Monoclinic Pt2Ag5 from first principles

The starting structure is a calculated one from the Alexandria database (agm003257633).

Method
Structure relaxed by r2SCAN in the program VASP. Relaxed separately: PBEsol (VASP) and the machine-learned potential MACE-MPA-0.

Computing times, on virtual CPUs of a shared Intel Xeon server
Method | k-points | One run
r2SCAN (VASP) | 11×11×6 | 2.5 min on 8 CPUs
PBEsol (VASP) | 11×11×6 | 2.9 min on 2 CPUs
r2SCAN+rVV10 (VASP) | 11×11×6 | 4.1 min on 6 CPUs
MACE-MPA-0 | n/a | under 1 s on 1 CPU
One run is the wall time to compute the 7-atom cell from scratch, at fixed geometry with those k-points, plus any analysis of its bands, orbitals and charges, which differs between methods.

The density of states is a broadened average over interpolated bands, and can be 20% or more from the value at the Fermi level itself.

Structure
The crystal is monoclinic (C2/m). Its primitive cell in fractional coordinates:
a, b, c = 5, 5, 6.3 Å; α, β, γ = 96.24°, 96.24°, 48.07°
Ag 0 0 0
Ag 0.1463 0.1463 0.4286
Ag 0.8537 0.8537 0.5714
Ag 0.4312 0.4312 0.2833
Ag 0.5688 0.5688 0.7167
Pt 0.2825 0.2825 0.8633
Pt 0.7175 0.7175 0.1367

Properties
Formation energy (eV/atom): r2SCAN gives −0.011, PBEsol gives 0.017, MACE-MPA-0 gives 0.011
Volume per atom (Å³): r2SCAN gives 16.62, PBEsol gives 16.05, MACE-MPA-0 gives 17.15
Bulk modulus (GPa): MACE-MPA-0 gives 112
Density of states at E_F (states/eV per atom): r2SCAN gives 0.30, PBEsol gives 0.33

It has no band gap in r2SCAN, and the states at the Fermi level are mainly Pt d and Ag d.

Stability
At 0 K, MACE-MPA-0 finds no imaginary vibration in a supercell of 56 atoms.